Relaxed structures: AgTaCl6

One point defect at a time was put into AgTaCl6: Ag vacancy; Cl interstitial. The perfect cell has 32 atoms. Its lattice was held, and the atoms relaxed.

A neutral Ag vacancy in AgTaCl6 (R-3), 32-atom cell, spin-polarized, relaxed in r2SCAN (VASP):
{"group": "R-3", "cell": {"a": 12.612, "c": 17.382}, "sites": [["Ag", "9e", 0, 0.5, 0], ["Cl", "18f", 0.0005, 0.6544, 0.5799], ["Cl", "18f", 0.0109, 0.8336, 0.7551], ["Cl", "18f", 0.0124, 0.1591, 0.578], ["Cl", "18f", 0.0177, 0.1828, 0.91], ["Ta", "3b", 0, 0, 0.5], ["Ta", "9d", 0, 0.5, 0.5]]}

A neutral Ag vacancy in AgTaCl6 (R-3), 32-atom cell, spin-polarized, relaxed in PBEsol (VASP):
{"group": "R-3", "cell": {"a": 12.476, "c": 17.103}, "sites": [["Ag", "9e", 0, 0.5, 0], ["Cl", "18f", 0.0008, 0.6556, 0.5809], ["Cl", "18f", 0.0099, 0.8338, 0.7543], ["Cl", "18f", 0.0114, 0.1598, 0.5789], ["Cl", "18f", 0.0163, 0.1816, 0.9109], ["Ta", "3b", 0, 0, 0.5], ["Ta", "9d", 0, 0.5, 0.5]]}

A neutral Cl interstitial in AgTaCl6 (R-3), 32-atom cell, spin-polarized, relaxed in r2SCAN (VASP):
33
Lattice="6.3058 3.6407 -5.794 0 -7.2813 -5.794 -6.3058 3.6407 -5.794" pbc="T T T"
Cl 2.535 0.278 -13.584
Cl -1.234 -1.735 -13.058
Cl -0.824 1.943 -13.084
Ag -3.082 1.813 -11.55
Ag 2.372 2.084 -11.092
Cl 1.207 -0.12 -10.841
Cl -2.153 -4.057 -10.491
Cl -5.287 -1.575 -10.09
Cl 4.433 -0.027 -10.041
Cl -2.083 3.85 -10.03
Cl 4.135 -3.706 -9.948
Cl -1.992 -0.048 -9.927
Cl 1.208 5.396 -9.936
Cl 0.406 -2.438 -9.547
Cl 0.588 2.158 -9.203
Ta -3.036 -5.302 -8.775
Ta 3.141 -5.449 -8.7
Ta -0.01 -0.277 -8.688
Cl -1.041 -5.317 -7.532
Cl 2.018 -0.163 -7.482
Cl -4.078 3.736 -7.382
Cl -4.349 0.08 -7.307
Cl 5.285 1.637 -7.279
Cl 2.17 -3.883 -7.246
Cl -0.977 -1.724 -7.079
Cl -1.09 1.165 -6.977
Cl 2.37 4.321 -6.951
Ag 0.046 3.346 -6.947
Ag 0.005 -7.259 -5.793
Cl 1.323 1.775 -4.337
Cl 0.969 -1.882 -4.172
Cl -2.288 -0.042 -4.039
Ta 0.003 -3.606 -2.896

A neutral Cl interstitial in AgTaCl6 (R-3), 32-atom cell, spin-polarized, relaxed in PBEsol (VASP):
33
Lattice="6.2378 3.6014 -5.7008 0 -7.2028 -5.7008 -6.2378 3.6014 -5.7008" pbc="T T T"
Cl 2.52 0.312 -13.366
Cl -0.835 1.905 -12.864
Cl -1.214 -1.728 -12.835
Ag -6.222 -3.587 -11.405
Ag -3.062 1.783 -11.385
Ag 2.366 2.059 -10.894
Cl 1.2 -0.112 -10.683
Cl -2.111 -4.008 -10.341
Cl -5.228 -1.581 -9.947
Cl 4.371 -0.02 -9.898
Cl -2.069 3.781 -9.897
Cl 4.116 -3.671 -9.814
Cl -1.993 -0.029 -9.781
Cl 1.181 5.343 -9.788
Cl 0.392 -2.414 -9.401
Cl 0.58 2.151 -9.052
Ta -3.007 -5.241 -8.628
Ta -0.01 -0.255 -8.551
Cl -1.019 -5.275 -7.386
Cl 2.016 -0.156 -7.35
Cl -4.047 3.68 -7.251
Cl -4.289 0.055 -7.17
Cl 2.139 -3.827 -7.13
Cl 5.231 1.632 -7.147
Cl -0.975 -1.704 -6.95
Cl -1.074 1.157 -6.838
Ag 0.045 3.318 -6.825
Cl 2.322 4.293 -6.806
Cl 1.287 1.77 -4.285
Cl 0.978 -1.861 -4.116
Cl -2.261 -0.057 -3.973
Ta 3.108 1.803 -2.87
Ta 0.003 -3.576 -2.848
